Relaxed structures: Li2CoCrO4

A uniaxial stress strained Li2CoCrO4 along [001]. Positive strain is tensile. Indices refer to the conventional cell of the ordered crystal (C2/m). On the hexagonal axes of the simpler crystal in which Cr and Co aren't told apart, [001] is of the type <10-10>. The atoms and the rest of the lattice relaxed, so that the only stress is the imposed one.

Li2CoCrO4 (C2/m), +0.5% uniaxial strain along [001], spin-polarized, relaxed in PBEsol (VASP):
{"group": "P-1", "cell": {"a": 2.823, "b": 4.938, "c": 4.987, "alpha": 99.4, "beta": 106.43, "gamma": 90.01}, "sites": [["Co", "1c", 0, 0.5, 0], ["Cr", "1d", 0.5, 0, 0], ["Li", "2i", 0.2542, 0.2568, 0.5084], ["O", "2i", 0.1144, 0.8635, 0.2291], ["O", "2i", 0.3907, 0.6255, 0.7812]]}

Li2CoCrO4 (C2/m), +1% uniaxial strain along [001], spin-polarized, relaxed in PBEsol (VASP):
{"group": "P-1", "cell": {"a": 2.819, "b": 4.963, "c": 4.981, "alpha": 99.41, "beta": 106.42, "gamma": 90.01}, "sites": [["Co", "1c", 0, 0.5, 0], ["Cr", "1d", 0.5, 0, 0], ["Li", "2i", 0.2545, 0.2575, 0.5088], ["O", "2i", 0.1143, 0.8627, 0.2287], ["O", "2i", 0.3908, 0.6262, 0.7814]]}

Li2CoCrO4 (C2/m), +1.5% uniaxial strain along [001], spin-polarized, relaxed in PBEsol (VASP):
{"group": "P-1", "cell": {"a": 2.816, "b": 4.976, "c": 4.987, "alpha": 99.41, "beta": 90.0, "gamma": 106.43}, "sites": [["Co", "1b", 0, 0, 0.5], ["Cr", "1d", 0.5, 0, 0], ["Li", "2i", 0.2547, 0.5093, 0.2582], ["O", "2i", 0.1141, 0.2284, 0.8619], ["O", "2i", 0.3909, 0.7816, 0.6269]]}

Li2CoCrO4 (C2/m), +1.5% uniaxial strain along [001], other dimensions held, spin-polarized, relaxed in PBEsol (VASP):
{"group": "C2/m", "cell": {"a": 9.582, "b": 2.827, "c": 4.988, "beta": 99.93}, "sites": [["Co", "2c", 0, 0, 0.5], ["Cr", "2b", 0, 0.5, 0], ["Li", "4i", 0.2451, 0.5, 0.7422], ["O", "4i", 0.1087, 0.5, 0.3737], ["O", "4i", 0.1138, 0, 0.8627]]}
